HfTiCu (Cmmm)

This crystal was modelled from Ti2Cu (I4/mmm) by making a 1 + 1 superlattice of Ti and Hf (110) planes.

How was it computed?
r2SCAN: meta-GGA DFT (our DFT code), gave the structure
HSE06: hybrid DFT (our DFT code), relaxed for itself
PBEsol: plane-wave DFT (our DFT code), relaxed for itself
HSE12s+SOC: hybrid DFT (our DFT code), at the r2SCAN geometry

Computing times, on virtual CPUs of a shared AMD EPYC server
Method | k-points | One run
r2SCAN (our DFT code) | 9×8×9 | 95 s on 1 CPU
r2SCAN (GPAW) | 9×8×9 | not given
PBEsol (our DFT code) | 9×8×9 | 54 s on 1 CPU
MS0 (VASP) | 9×8×9 | not given
r2SCAN+rVV10 (VASP) | 9×8×9 | not given
HSE12s+SOC (our DFT code) | 9×8×9 | 7.5 min on 16 CPUs
HSE06 (our DFT code) | 9×8×9 | 65 s on 12 CPUs
One run is the wall time to compute the 6-atom cell from scratch, at fixed geometry with those k-points, plus any analysis of its bands, orbitals and charges, which differs between methods.

HSE06 tends to make a metal's bands too wide and its moments too large, so a GGA is often nearer to measurement. HSE12s+SOC tends to make a metal's bands too wide and its moments too large, so a GGA is often nearer to measurement. HSE12s is a refit of the screened hybrid HSE06, with more exact exchange of half the range. The density of states is a broadened average over interpolated bands, and can be 20% or more from the value at the Fermi level itself.

Where are the atoms?
The crystal is orthorhombic (Cmmm). Its primitive cell in POSCAR format:
HfTiCu
1.0
-1.5513 4.0199 0
0 0 4.292
5.8995 -0.0326 0
Hf Ti Cu
2 2 2
Direct
0.3438 0 0.6876
0.6562 0 0.3124
0.8393 0.5 0.6786
0.1607 0.5 0.3214
0 0 0
0.5 0.5 0

What does the calculation predict?
Formation energy (eV/atom): r2SCAN gives −0.113, HSE06 gives −0.089, PBEsol gives −0.114
Volume per atom (Å³): r2SCAN gives 16.93, HSE06 gives 17.22, PBEsol gives 16.52
Bulk modulus (GPa): PBEsol gives 131
Density of states within 0.4 eV of E_F (states/eV per atom): r2SCAN gives 0.62, HSE06 gives 0.40, PBEsol gives 0.72, HSE12s+SOC gives 0.45
Shear modulus (GPa): PBEsol gives 58
Debye temperature from elasticity (K): PBEsol gives 320

It has no band gap in r2SCAN, and the states at the Fermi level are mainly Ti d and Hf d. It has none in HSE12s+SOC or HSE06 either.

What is known of its stability?
At 0 K, PBEsol finds no imaginary vibration at the zone centre.